Relaxed structures from a DFT study of interstitial Ta in GeAsSe (Pnna)

They can include metastable forms and reference structures, such as a clean host or a free molecule. Learned potentials proposed many of the starting structures, and made any amorphous part.

A periodic cell (As16Ge16Se16Ta, charge +3), relaxed in r2SCAN+rVV10 with forces of up to 0.16 eV/Å left:
49
Lattice="10.1717 0 0 0 10.1885 0 0 0 11.9088" pbc="T T T"
Se 7.295 1.919 0.816
Se 0.528 8.507 1.248
Se 5.173 8.855 1.239
Ta 4.974 1.26 1.316
Se 2.263 1.64 1.426
As 8.113 5.893 1.384
As 9.884 4.188 1.475
As 2.936 5.838 1.529
As 4.69 4.097 1.707
Ge 8.67 2.513 2.781
Ge 9.159 7.592 2.827
Ge 1.278 10.102 2.824
Ge 6.331 0.02 3.048
Ge 3.92 7.575 3.007
Ge 6.483 5.084 3.072
Ge 1.223 5.083 3.202
Ge 3.559 2.555 3.378
As 9.737 0.89 4.293
As 8.069 9.207 4.369
Se 7.303 3.41 4.51
Se 5.551 6.727 4.503
As 2.764 9.142 4.517
Se 0.25 6.672 4.639
As 4.545 0.662 4.671
Se 2.077 3.584 4.844
Se 2.887 6.627 7.149
Se 7.907 6.651 7.23
Se 9.693 3.409 7.335
Se 4.741 3.414 7.373
As 0.373 9.354 7.434
As 2.148 0.913 7.486
As 5.563 9.413 7.519
As 7.331 0.963 7.619
Ge 3.784 5.115 8.719
Ge 8.853 5.114 8.745
Ge 1.474 7.628 8.777
Ge 6.582 7.677 8.921
Ge 1.049 2.558 8.959
Ge 6.219 2.61 9.042
Ge 3.784 10.138 9.055
Ge 8.985 10.172 9.178
As 2.092 4.304 10.327
As 0.365 6.042 10.279
As 5.386 6.066 10.328
As 7.165 4.38 10.436
Se 2.918 8.505 10.487
Se 4.564 1.654 10.643
Se 8.018 8.566 10.604
Se 10.013 1.476 10.689

A periodic cell (As16Ge16Se16Ta, charge +3, net moment 2 μB), relaxed in r2SCAN+rVV10 with forces of up to 0.12 eV/Å left:
49
Lattice="10.1717 0 0 0 10.1885 0 0 0 11.9088" pbc="T T T"
Ta 4.732 1.366 0.94
Se 5.172 8.892 1.159
Se 7.343 1.343 1.312
Se 0.502 8.559 1.3
As 8.153 5.87 1.434
Se 2.218 1.69 1.534
As 9.833 4.088 1.548
As 2.923 5.813 1.463
As 4.692 4.075 1.714
Ge 3.885 7.611 2.885
Ge 9.211 7.558 2.9
Ge 6.419 9.977 2.912
Ge 1.253 10.117 2.909
Ge 8.646 2.54 3.04
Ge 6.469 5.118 3.068
Ge 1.263 5.046 3.186
Ge 3.626 2.629 3.387
As 9.724 0.834 4.446
Se 5.521 6.803 4.425
As 4.722 0.741 4.524
As 8.092 9.13 4.451
As 2.9 9.21 4.487
Se 7.216 3.521 4.638
Se 0.345 6.636 4.656
Se 2.098 3.583 4.863
Se 4.76 3.549 7.236
Se 2.925 6.716 7.219
Se 9.709 3.478 7.287
Se 7.92 6.678 7.271
As 2.086 0.89 7.441
As 0.344 9.305 7.47
As 5.523 9.325 7.478
As 7.287 0.895 7.554
Ge 3.803 5.132 8.722
Ge 6.27 2.7 8.832
Ge 8.883 5.131 8.76
Ge 1.017 2.56 8.917
Ge 1.486 7.65 8.867
Ge 6.571 7.671 8.96
Ge 3.76 10.138 8.973
Ge 8.94 0.004 9.164
As 2.103 4.27 10.304
As 0.391 6.018 10.322
Se 4.556 1.753 10.42
As 7.203 4.31 10.411
As 5.428 6.006 10.355
Se 2.894 8.629 10.544
Se 9.861 1.596 10.644
Se 7.99 8.611 10.626

A periodic cell (As16Ge16Se16Ta, charge +1), relaxed in r2SCAN+rVV10 with forces of up to 0.22 eV/Å left:
49
Lattice="10.1717 0 0 0 10.1885 0 0 0 11.9088" pbc="T T T"
Se 7.208 2.068 0.973
As 4.786 4.205 1.17
Se 5.191 8.818 1.244
Se 0.362 8.627 1.3
As 2.913 5.811 1.394
As 8.222 5.812 1.411
Ta 4.855 1.254 1.465
Se 2.257 1.58 1.508
As 9.896 4.019 1.597
Ge 8.582 2.431 2.924
Ge 6.372 5.024 2.86
Ge 3.882 7.519 2.868
Ge 9.174 7.51 2.893
Ge 1.224 10.116 2.918
Ge 1.374 4.981 3.131
Ge 6.252 10.103 3.108
Ge 3.948 2.494 3.45
As 9.651 0.813 4.423
Se 5.492 6.634 4.379
As 7.998 9.083 4.428
Se 7.117 3.456 4.503
As 2.673 8.921 4.486
Se 0.354 6.537 4.606
As 4.444 0.399 4.718
Se 2.429 3.627 4.801
Se 9.777 3.529 7.187
Se 7.933 6.805 7.193
Se 3.015 6.704 7.253
Se 4.751 3.477 7.42
As 2.178 0.945 7.492
As 0.41 9.386 7.454
As 7.248 0.971 7.586
As 5.496 9.416 7.556
Ge 8.866 5.178 8.622
Ge 3.835 5.148 8.833
Ge 1.52 7.682 8.829
Ge 1.028 2.622 8.874
Ge 6.566 7.698 8.946
Ge 3.781 0.046 9.143
Ge 8.939 0.023 9.122
Ge 6.216 2.619 9.079
As 0.339 6.071 10.235
As 2.046 4.323 10.328
As 7.302 4.378 10.375
As 5.497 6.04 10.426
Se 9.862 1.642 10.571
Se 2.856 8.623 10.573
Se 8.02 8.633 10.603
Se 4.529 1.774 10.694

A periodic cell (As16Ge16Se16Ta, charge +1, net moment 2 μB), relaxed in r2SCAN+rVV10 with forces of up to 0.17 eV/Å left:
49
Lattice="10.1717 0 0 0 10.1885 0 0 0 11.9088" pbc="T T T"
Se 7.343 1.946 0.837
Se 0.418 8.553 1.268
Se 5.17 8.913 1.291
Ta 4.997 1.411 1.351
As 4.717 4.233 1.366
As 8.171 5.827 1.385
Se 2.197 1.609 1.499
As 9.93 4.11 1.524
As 2.933 5.899 1.489
Ge 8.656 2.463 2.816
Ge 9.089 7.578 2.842
Ge 6.403 5.044 2.941
Ge 1.245 10.077 2.873
Ge 3.95 7.604 2.956
Ge 6.135 0.103 3.222
Ge 1.298 5.076 3.166
Ge 3.7 2.373 3.402
As 9.69 0.844 4.344
Se 5.556 6.681 4.441
As 7.975 9.185 4.388
Se 7.233 3.427 4.468
As 2.675 8.978 4.535
Se 0.23 6.622 4.607
Se 2.339 3.687 4.785
As 4.391 0.496 4.95
Se 9.762 3.48 7.235
Se 2.969 6.664 7.211
Se 7.93 6.72 7.241
Se 4.78 3.476 7.352
As 0.379 9.328 7.437
As 2.138 0.893 7.476
As 5.533 9.36 7.527
As 7.279 0.929 7.585
Ge 8.874 5.121 8.688
Ge 3.837 5.119 8.774
Ge 1.513 7.647 8.82
Ge 1.052 2.581 8.893
Ge 6.209 2.593 9.031
Ge 6.584 7.672 8.973
Ge 3.79 10.182 9.073
Ge 8.961 10.179 9.139
As 2.099 4.284 10.321
As 0.378 6.024 10.253
As 7.261 4.322 10.404
As 5.474 6.001 10.398
Se 2.904 8.574 10.532
Se 9.928 1.576 10.596
Se 4.561 1.695 10.626
Se 8.033 8.605 10.627

A periodic cell (As16Ge16Se16Ta, charge -1), relaxed in r2SCAN+rVV10:
49
Lattice="10.1717 0 0 0 10.1885 0 0 0 11.9088" pbc="T T T"
As 4.638 4.698 0.841
Se 2.203 1.329 0.897
As 2.895 6.362 0.968
Se 0.25 8.589 1.317
Se 5.595 8.648 1.352
Ta 2.323 3.755 1.464
Se 7.151 1.744 1.604
As 7.954 5.808 1.635
As 9.743 4.15 1.719
Ge 1.267 0.049 2.707
Ge 3.957 7.652 2.783
Ge 9.075 7.564 2.997
Ge 6.342 10.18 2.985
Ge 4.189 2.938 3.207
Ge 6.098 4.744 3.18
Ge 8.675 2.58 3.254
Ge 1.35 5.093 3.353
As 2.886 9.268 4.303
As 9.845 0.806 4.449
As 4.623 0.81 4.519
Se 2.015 3.099 4.526
Se 5.141 6.507 4.51
As 8.053 9.244 4.467
Se 0.427 6.733 4.695
Se 7.506 3.724 4.934
Se 8.054 6.679 7.137
As 5.521 9.403 7.267
As 7.294 0.937 7.37
Se 4.585 3.47 7.385
Se 9.984 3.55 7.395
Se 2.804 6.488 7.404
As 2.153 0.991 7.604
As 0.5 9.327 7.556
Ge 8.909 5.178 8.738
Ge 6.483 7.614 8.71
Ge 6.207 2.549 8.887
Ge 3.925 0.004 9.01
Ge 3.772 5.017 8.989
Ge 1.54 7.667 9.039
Ge 8.851 10.154 9.024
Ge 0.989 2.51 9.177
As 7.274 4.236 10.316
As 5.53 5.961 10.412
Se 7.933 8.524 10.43
As 0.267 6.101 10.462
Se 4.913 1.493 10.569
As 1.969 4.284 10.619
Se 3.152 8.552 10.552
Se 9.6 1.52 10.652

A periodic cell (As16Ge16Se16Ta, charge -1, net moment 2 μB), relaxed in r2SCAN+rVV10 with forces of up to 0.16 eV/Å left:
49
Lattice="10.1717 0 0 0 10.1885 0 0 0 11.9088" pbc="T T T"
Se 7.43 1.83 0.866
As 4.809 4.231 1.177
Se 0.332 8.582 1.266
Ta 4.899 1.559 1.376
As 8.203 5.803 1.379
As 2.966 5.879 1.413
Se 5.26 9.006 1.386
Se 2.194 1.575 1.547
As 9.949 4.072 1.546
Ge 8.642 2.444 2.816
Ge 6.391 4.996 2.867
Ge 3.951 7.618 2.862
Ge 9.042 7.58 2.856
Ge 1.228 10.051 2.887
Ge 1.368 5.077 3.116
Ge 6.027 0.218 3.293
Ge 3.751 2.266 3.517
As 9.684 0.838 4.368
Se 5.525 6.63 4.365
As 7.938 9.23 4.383
Se 7.23 3.442 4.466
As 2.625 8.867 4.521
Se 0.236 6.594 4.573
Se 2.357 3.706 4.782
As 4.315 0.387 5.09
Se 9.778 3.538 7.195
Se 3.023 6.68 7.276
Se 7.927 6.777 7.261
As 2.119 0.914 7.422
Se 4.792 3.535 7.356
As 0.389 9.322 7.427
As 7.25 0.916 7.54
As 5.521 9.316 7.486
Ge 8.862 5.142 8.678
Ge 1.045 2.599 8.849
Ge 1.525 7.668 8.849
Ge 3.876 5.131 8.86
Ge 3.789 0.026 9.021
Ge 6.21 2.583 9.015
Ge 6.55 7.672 9.046
Ge 8.936 10.171 9.108
As 2.067 4.282 10.325
As 0.368 6.041 10.265
As 7.321 4.268 10.413
Se 9.884 1.612 10.534
As 5.526 5.941 10.527
Se 2.915 8.636 10.538
Se 4.559 1.715 10.596
Se 8.086 8.611 10.653

A periodic cell (As16Ge16Se16Ta, charge -3, net moment 2 μB), relaxed in r2SCAN+rVV10 with forces of up to 0.11 eV/Å left:
49
Lattice="10.1717 0 0 0 10.1885 0 0 0 11.9088" pbc="T T T"
Se 6.998 2.308 0.654
As 4.63 4.339 1.073
Ta 4.643 1.637 1.208
Se 5.168 9.202 1.263
Se 2.038 1.685 1.39
As 2.794 5.971 1.399
As 8.293 5.865 1.537
Se 0.356 8.722 1.491
As 9.792 3.946 1.768
Ge 6.297 5.121 2.717
Ge 8.331 2.132 2.834
Ge 3.83 7.765 2.789
Ge 1.223 0.143 3.021
Ge 6.341 0.26 3.065
Ge 9.215 7.554 3.098
Ge 1.421 4.913 3.151
Ge 4.332 2.445 3.601
Se 5.445 6.747 4.236
Se 6.797 3.445 4.38
As 2.76 9.16 4.541
As 8.027 9.141 4.567
As 9.66 0.792 4.659
Se 0.497 6.506 4.676
Se 2.639 3.66 4.781
As 4.667 0.453 5.003
Se 9.826 3.527 7.112
Se 8.024 6.852 7.159
As 2.073 0.787 7.343
Se 4.918 3.563 7.436
Se 3.107 6.587 7.404
As 0.386 9.16 7.424
As 5.541 9.256 7.426
As 7.25 0.857 7.524
Ge 8.842 5.135 8.581
Ge 1.02 2.505 8.774
Ge 1.551 7.59 8.917
Ge 3.782 10.171 8.937
Ge 3.901 5.02 9.014
Ge 6.511 7.546 8.979
Ge 6.259 2.49 9.09
Ge 8.913 10.055 9.052
As 0.358 5.944 10.244
As 2.018 4.147 10.345
Se 9.811 1.539 10.462
Se 4.403 1.763 10.524
As 7.418 4.189 10.456
Se 2.953 8.626 10.548
Se 8.05 8.534 10.613
As 5.563 5.821 10.694

A periodic cell (As16Ge16Se16Ta, charge +5), relaxed in r2SCAN+rVV10 with forces of up to 0.17 eV/Å left:
49
Lattice="10.1717 0 0 0 10.1885 0 0 0 11.9088" pbc="T T T"
Ta 3.834 0.008 0.18
Se 7.208 1.548 1.323
Se 0.419 8.585 1.296
Se 2.248 1.515 1.403
Se 5.375 8.625 1.365
As 9.805 4.163 1.525
As 8.071 5.886 1.464
As 4.688 4.184 1.624
As 2.953 5.903 1.6
Ge 6.37 0.067 2.94
Ge 9.137 7.577 2.903
Ge 1.22 10.061 2.939
Ge 8.65 2.54 2.954
Ge 6.41 5.098 3.134
Ge 3.733 2.608 3.237
Ge 1.233 5.05 3.172
Ge 3.881 7.526 3.185
As 9.714 0.873 4.421
As 8.042 9.22 4.393
As 4.705 0.832 4.587
Se 7.301 3.527 4.642
Se 0.317 6.653 4.631
Se 5.577 6.761 4.615
As 2.888 9.279 4.561
Se 2.059 3.402 4.666
Se 4.649 3.465 7.21
Se 2.969 6.752 7.199
Se 9.754 3.504 7.305
Se 8.038 6.694 7.277
As 7.365 0.843 7.438
As 0.297 9.43 7.436
As 2.099 0.97 7.49
As 5.565 9.299 7.453
Ge 6.455 2.817 8.518
Ge 1.171 7.434 8.491
Ge 3.804 5.113 8.716
Ge 8.887 5.111 8.808
Ge 3.826 0.007 8.918
Ge 6.639 7.665 8.939
Ge 0.992 2.582 8.995
Ge 8.905 0.035 9.206
As 2.143 4.284 10.342
As 5.438 6.018 10.301
As 7.141 4.271 10.383
As 0.428 6.025 10.353
Se 4.861 1.529 10.588
Se 7.991 8.611 10.647
Se 2.801 8.678 10.582
Se 9.793 1.635 10.687

A periodic cell (As16Ge16Se16Ta, charge -2, net moment 1 μB), relaxed in r2SCAN+rVV10 with forces of up to 0.14 eV/Å left:
49
Lattice="10.1717 0 0 0 10.1885 0 0 0 11.9088" pbc="T T T"
Se 6.941 2.342 0.692
As 4.632 4.359 1.051
Ta 4.647 1.624 1.211
Se 2.104 1.629 1.297
Se 5.166 9.096 1.304
As 2.782 5.982 1.396
As 8.3 5.865 1.533
Se 0.344 8.721 1.484
As 9.795 3.94 1.776
Ge 6.281 5.126 2.722
Ge 3.82 7.727 2.829
Ge 8.324 2.126 2.868
Ge 1.225 0.154 3.003
Ge 6.335 0.228 3.07
Ge 9.22 7.548 3.098
Ge 1.418 4.919 3.155
Ge 4.348 2.408 3.618
Se 5.435 6.725 4.27
Se 6.777 3.435 4.379
As 2.76 9.169 4.523
As 8.034 9.117 4.569
As 9.659 0.782 4.651
Se 0.5 6.509 4.675
Se 2.612 3.607 4.752
As 4.673 0.431 5.017
Se 9.82 3.514 7.135
Se 8.028 6.846 7.176
As 2.08 0.812 7.38
Se 4.889 3.56 7.406
Se 3.079 6.613 7.364
As 0.387 9.188 7.447
As 5.545 9.262 7.449
As 7.251 0.863 7.533
Ge 8.873 5.148 8.588
Ge 1.021 2.519 8.808
Ge 1.552 7.602 8.913
Ge 3.892 5.052 8.959
Ge 6.544 7.577 8.984
Ge 3.782 10.157 8.956
Ge 6.249 2.52 9.056
Ge 8.917 10.078 9.076
As 2.042 4.175 10.341
As 0.37 5.962 10.254
As 7.404 4.229 10.407
Se 9.811 1.557 10.491
Se 4.415 1.751 10.491
As 5.563 5.867 10.616
Se 8.063 8.547 10.63
Se 2.961 8.607 10.554

A periodic cell (As16Ge16Se16Ta, charge -2, net moment 3 μB), relaxed in r2SCAN+rVV10 with forces of up to 0.23 eV/Å left:
49
Lattice="10.1717 0 0 0 10.1885 0 0 0 11.9088" pbc="T T T"
Se 7.084 2.193 0.688
As 4.644 4.347 1.061
Ta 4.626 1.685 1.164
Se 5.191 9.245 1.325
As 2.795 5.955 1.386
Se 0.333 8.655 1.439
Se 2.014 1.681 1.462
As 8.297 5.789 1.523
As 9.784 3.86 1.789
Ge 6.278 5.113 2.722
Ge 3.841 7.757 2.776
Ge 8.201 2.146 2.871
Ge 1.2 0.061 2.977
Ge 1.427 4.879 3.149
Ge 9.219 7.481 3.062
Ge 6.376 0.143 3.22
Ge 4.307 2.421 3.596
Se 5.448 6.747 4.234
Se 6.744 3.448 4.412
As 9.591 0.759 4.538
As 2.745 9.117 4.529
As 8.053 9.014 4.592
Se 0.508 6.488 4.657
Se 2.662 3.672 4.789
As 4.62 0.445 5.031
Se 9.822 3.518 7.129
Se 8.014 6.82 7.189
As 2.098 0.83 7.36
Se 4.901 3.604 7.408
Se 3.102 6.651 7.368
As 0.39 9.223 7.43
As 5.563 9.27 7.445
As 7.252 0.89 7.534
Ge 8.87 5.135 8.597
Ge 1.043 2.535 8.79
Ge 1.552 7.627 8.897
Ge 3.794 10.164 8.942
Ge 3.908 5.087 8.971
Ge 6.551 7.592 9.001
Ge 6.245 2.545 9.057
Ge 8.928 10.111 9.073
As 0.363 5.986 10.242
As 2.04 4.203 10.322
As 7.416 4.222 10.429
Se 9.847 1.583 10.482
Se 4.391 1.778 10.482
As 5.582 5.875 10.637
Se 8.083 8.572 10.625
Se 2.926 8.657 10.554

A periodic cell (As16Ge16Se16Ta, net moment 1 μB), relaxed in r2SCAN+rVV10 with forces of up to 0.18 eV/Å left:
49
Lattice="10.1717 0 0 0 10.1885 0 0 0 11.9088" pbc="T T T"
Se 7.367 1.935 0.872
As 4.773 4.267 1.16
As 8.194 5.813 1.345
Se 0.344 8.598 1.265
Se 5.152 8.998 1.345
Ta 5.001 1.535 1.39
As 2.935 5.892 1.409
Se 2.197 1.576 1.545
As 9.947 4.085 1.535
Ge 6.386 5.003 2.845
Ge 9.055 7.569 2.831
Ge 8.683 2.451 2.854
Ge 3.938 7.591 2.893
Ge 1.241 10.055 2.898
Ge 1.37 5.053 3.121
Ge 6.03 0.176 3.326
Ge 3.763 2.238 3.506
As 9.688 0.814 4.381
Se 5.548 6.638 4.362
As 7.943 9.189 4.383
Se 7.241 3.457 4.454
As 2.623 8.859 4.539
Se 0.234 6.581 4.553
Se 2.395 3.699 4.778
As 4.303 0.386 5.093
Se 9.787 3.523 7.187
Se 3.022 6.676 7.265
Se 7.948 6.783 7.258
As 2.129 0.916 7.45
Se 4.791 3.528 7.359
As 7.257 0.926 7.548
As 0.394 9.328 7.455
As 5.522 9.338 7.511
Ge 8.879 5.141 8.658
Ge 3.864 5.126 8.85
Ge 1.532 7.653 8.848
Ge 1.042 2.599 8.861
Ge 6.212 2.588 9.014
Ge 6.555 7.674 9.021
Ge 3.786 0.014 9.054
Ge 8.931 10.176 9.121
As 2.075 4.277 10.33
As 0.368 6.031 10.256
As 7.319 4.288 10.38
Se 9.874 1.62 10.544
As 5.52 5.96 10.497
Se 2.906 8.615 10.547
Se 4.555 1.718 10.605
Se 8.05 8.622 10.651

A periodic cell (As16Ge16Se16Ta, charge +2, net moment 1 μB), relaxed in r2SCAN+rVV10 with forces of up to 0.18 eV/Å left:
49
Lattice="10.1717 0 0 0 10.1885 0 0 0 11.9088" pbc="T T T"
Se 7.285 1.965 0.834
Se 5.211 8.724 1.244
Ta 4.963 1.147 1.288
Se 0.479 8.528 1.255
Se 2.28 1.605 1.438
As 8.083 5.884 1.407
As 9.867 4.195 1.495
As 2.943 5.869 1.572
As 4.66 4.103 1.744
Ge 8.669 2.473 2.767
Ge 9.134 7.585 2.84
Ge 1.271 10.088 2.845
Ge 6.355 0.004 3.021
Ge 3.98 7.569 3.038
Ge 6.468 5.062 3.103
Ge 1.228 5.077 3.203
Ge 3.582 2.587 3.354
As 9.737 0.883 4.319
As 8.055 9.195 4.385
Se 7.318 3.383 4.513
As 2.792 9.141 4.509
As 4.559 0.686 4.612
Se 0.24 6.662 4.636
Se 5.563 6.682 4.575
Se 2.021 3.529 4.823
Se 2.88 6.641 7.151
Se 7.947 6.695 7.23
Se 4.742 3.436 7.33
Se 9.706 3.429 7.327
As 0.379 9.368 7.443
As 2.157 0.923 7.475
As 5.551 9.41 7.511
As 7.315 0.963 7.606
Ge 3.795 5.123 8.704
Ge 8.864 5.13 8.737
Ge 1.479 7.643 8.794
Ge 1.055 2.561 8.95
Ge 6.587 7.69 8.913
Ge 6.202 2.623 9.017
Ge 3.794 10.169 9.061
Ge 8.972 0 9.173
As 2.096 4.317 10.311
As 0.367 6.05 10.286
As 5.4 6.069 10.313
As 7.174 4.384 10.402
Se 2.912 8.538 10.494
Se 4.566 1.69 10.624
Se 8.004 8.588 10.608
Se 9.983 1.511 10.675

A periodic cell (As16Ge16Se16Ta, charge +2, net moment 3 μB), relaxed in r2SCAN+rVV10 with forces of up to 0.14 eV/Å left:
49
Lattice="10.1717 0 0 0 10.1885 0 0 0 11.9088" pbc="T T T"
Se 7.498 1.352 1.135
Se 5.25 8.809 1.129
Ta 4.806 1.322 1.199
Se 0.471 8.517 1.312
Se 2.134 1.653 1.418
As 9.829 4.159 1.544
As 2.938 5.86 1.491
As 8.105 5.9 1.485
As 4.7 4.123 1.689
Ge 6.514 10.041 2.761
Ge 3.964 7.627 2.893
Ge 9.179 7.574 2.941
Ge 1.257 10.123 2.86
Ge 8.675 2.512 2.954
Ge 6.44 5.095 3.115
Ge 3.534 2.626 3.249
Ge 1.256 5.093 3.19
As 4.738 0.795 4.372
As 9.764 0.857 4.425
As 2.931 9.247 4.42
As 8.072 9.213 4.424
Se 5.521 6.777 4.492
Se 7.222 3.431 4.585
Se 0.328 6.654 4.687
Se 2.078 3.562 4.813
Se 2.924 6.689 7.225
Se 4.77 3.481 7.308
Se 9.707 3.468 7.287
Se 7.891 6.665 7.267
As 2.121 0.89 7.486
As 0.359 9.324 7.457
As 5.497 9.357 7.534
As 7.263 0.91 7.581
Ge 3.803 5.108 8.733
Ge 8.851 5.11 8.754
Ge 1.024 2.568 8.919
Ge 1.485 7.656 8.855
Ge 6.2 2.606 8.989
Ge 6.553 7.665 8.963
Ge 3.768 10.185 9.084
Ge 8.938 10.184 9.149
As 2.087 4.28 10.317
As 0.368 6.023 10.291
As 7.191 4.312 10.43
As 5.413 6.005 10.372
Se 9.882 1.575 10.633
Se 4.488 1.786 10.568
Se 2.871 8.602 10.565
Se 8.011 8.584 10.611

A periodic cell (As16Ge16Se16Ta, charge +4, net moment 1 μB), relaxed in r2SCAN+rVV10 with forces of up to 0.17 eV/Å left:
49
Lattice="10.1717 0 0 0 10.1885 0 0 0 11.9088" pbc="T T T"
Ta 3.837 0.002 0.313
Se 7.218 1.532 1.327
Se 0.396 8.605 1.304
Se 2.151 1.584 1.387
Se 5.476 8.554 1.372
As 8.055 5.919 1.512
As 4.694 4.188 1.6
As 9.78 4.186 1.554
As 2.954 5.91 1.565
Ge 6.383 0.032 2.931
Ge 9.15 7.593 2.947
Ge 1.207 10.109 2.921
Ge 8.637 2.541 2.971
Ge 3.925 7.54 3.118
Ge 3.681 2.593 3.157
Ge 1.251 5.066 3.167
Ge 6.386 5.087 3.154
As 9.721 0.893 4.444
As 8.054 9.243 4.428
As 4.684 0.84 4.527
As 2.9 9.28 4.502
Se 0.358 6.663 4.646
Se 5.518 6.716 4.641
Se 2.092 3.434 4.666
Se 7.274 3.51 4.656
Se 4.651 3.452 7.285
Se 9.797 3.53 7.28
Se 8.003 6.658 7.257
Se 2.97 6.76 7.277
As 7.338 0.876 7.445
As 2.079 0.953 7.389
As 5.587 9.293 7.355
As 0.318 9.374 7.436
Ge 6.372 2.735 8.686
Ge 1.256 7.506 8.662
Ge 3.833 0.009 8.815
Ge 3.804 5.111 8.774
Ge 8.895 5.105 8.784
Ge 1.028 2.563 8.944
Ge 6.614 7.668 8.896
Ge 8.91 0.028 9.152
As 5.459 6.032 10.323
As 2.124 4.26 10.36
As 7.173 4.287 10.408
As 0.402 6.002 10.387
Se 4.764 1.469 10.549
Se 2.896 8.733 10.541
Se 9.803 1.626 10.631
Se 7.99 8.61 10.594

A periodic cell (As16Ge16Se16Ta, charge +3), relaxed in r2SCAN+rVV10 with forces of up to 0.11 eV/Å left:
49
Lattice="10.1717 0 0 0 10.1885 0 0 0 11.9088" pbc="T T T"
Ta 4.913 0.218 0.026
Se 6.395 1.836 0.763
Se 2.784 1.249 1.236
Se 0.53 8.511 1.358
As 9.749 4.033 1.509
As 8.135 5.88 1.515
As 4.723 4.328 1.577
As 2.971 6.027 1.652
Se 5.744 8.573 1.655
Ge 1.501 10.043 2.854
Ge 8.648 2.255 2.977
Ge 3.843 2.568 3.04
Ge 9.243 7.551 3.011
Ge 6.787 0.172 3.089
Ge 1.25 4.965 3.131
Ge 6.475 5.072 3.155
Ge 4.094 7.569 3.236
As 10.021 0.828 4.466
Se 2.176 3.31 4.534
As 3.128 9.362 4.547
As 4.902 0.953 4.551
Se 7.323 3.396 4.599
As 8.358 9.201 4.633
Se 0.353 6.483 4.688
Se 5.635 6.623 4.741
Se 4.616 3.694 7.058
As 5.473 9.303 7.202
As 7.216 0.943 7.342
As 1.706 0.804 7.381
Se 9.694 3.575 7.362
Se 2.671 6.771 7.365
Se 8.046 6.822 7.477
As 0.071 9.159 7.732
Ge 6.152 2.762 8.579
Ge 3.623 10.101 8.604
Ge 3.657 5.095 8.708
Ge 8.852 5.14 8.925
Ge 6.322 7.686 8.856
Ge 0.886 2.509 8.998
Ge 1.346 7.612 9.141
Ge 8.592 0.139 9.211
Se 4.391 1.723 9.973
As 7.029 4.251 10.343
As 5.311 5.986 10.306
As 2.116 4.136 10.403
Se 3.184 8.706 10.531
As 0.386 5.874 10.595
Se 9.628 1.624 10.705
Se 7.2 9.028 10.7

A periodic cell (As16Ge16Se16Ta, charge +5), relaxed in HSE06:
49
Lattice="10.1717 0 0 0 10.1885 0 0 0 11.9088" pbc="T T T"
Ta 3.835 0.018 0.184
Se 7.199 1.563 1.333
Se 0.43 8.562 1.302
Se 2.255 1.486 1.412
Se 5.369 8.648 1.369
As 9.804 4.162 1.544
As 8.075 5.874 1.489
As 4.697 4.179 1.622
As 2.959 5.887 1.602
Ge 6.38 0.07 2.936
Ge 9.156 7.564 2.909
Ge 1.222 10.041 2.932
Ge 8.637 2.542 2.96
Ge 6.41 5.084 3.138
Ge 3.728 2.599 3.214
Ge 1.243 5.046 3.172
Ge 3.894 7.521 3.163
As 9.71 0.859 4.401
As 8.054 9.212 4.379
As 2.897 9.266 4.543
As 4.691 0.815 4.559
Se 2.048 3.374 4.637
Se 7.27 3.499 4.636
Se 0.358 6.667 4.619
Se 5.595 6.775 4.583
Se 4.633 3.448 7.243
Se 2.982 6.784 7.229
Se 9.726 3.498 7.312
Se 8.063 6.715 7.278
As 7.359 0.844 7.46
As 2.094 0.97 7.512
As 5.563 9.316 7.476
As 0.294 9.447 7.452
Ge 6.451 2.826 8.53
Ge 1.165 7.441 8.492
Ge 3.8 5.121 8.716
Ge 8.883 5.12 8.799
Ge 3.821 0.016 8.947
Ge 6.654 7.665 8.929
Ge 0.97 2.591 8.989
Ge 8.901 0.034 9.213
As 2.129 4.295 10.321
As 0.42 6.03 10.34
As 5.441 6.028 10.285
As 7.143 4.29 10.373
Se 4.847 1.55 10.6
Se 7.998 8.599 10.634
Se 2.815 8.68 10.604
Se 9.782 1.643 10.674

A periodic cell (As16Ge16Se16Ta, charge +4, net moment 1 μB), relaxed in HSE06:
49
Lattice="10.1717 0 0 0 10.1885 0 0 0 11.9088" pbc="T T T"
Ta 3.832 0.007 0.321
Se 7.21 1.543 1.336
Se 0.413 8.585 1.31
Se 2.165 1.563 1.402
Se 5.461 8.573 1.375
As 8.062 5.905 1.526
As 4.702 4.185 1.604
As 9.782 4.181 1.573
As 2.958 5.892 1.569
Ge 6.39 0.031 2.923
Ge 9.169 7.578 2.943
Ge 1.212 10.092 2.915
Ge 8.625 2.542 2.977
Ge 3.686 2.586 3.146
Ge 3.933 7.531 3.101
Ge 1.26 5.06 3.169
Ge 6.392 5.078 3.154
As 9.713 0.875 4.424
As 8.062 9.229 4.407
As 4.679 0.821 4.505
As 2.91 9.269 4.483
Se 2.086 3.409 4.641
Se 7.247 3.486 4.647
Se 0.393 6.678 4.631
Se 5.541 6.732 4.609
Se 4.634 3.439 7.311
Se 9.764 3.52 7.292
Se 8.027 6.682 7.262
Se 2.986 6.785 7.303
As 2.075 0.965 7.413
As 5.584 9.31 7.383
As 7.33 0.881 7.463
As 0.324 9.396 7.457
Ge 6.361 2.737 8.701
Ge 1.261 7.519 8.672
Ge 3.825 0.02 8.834
Ge 3.802 5.115 8.775
Ge 8.886 5.113 8.78
Ge 1.004 2.578 8.946
Ge 6.624 7.668 8.892
Ge 8.902 0.031 9.158
As 2.111 4.273 10.344
As 5.463 6.037 10.31
As 7.171 4.301 10.398
As 0.393 6.005 10.373
Se 4.736 1.486 10.543
Se 2.917 8.738 10.54
Se 9.793 1.631 10.621
Se 7.993 8.601 10.583
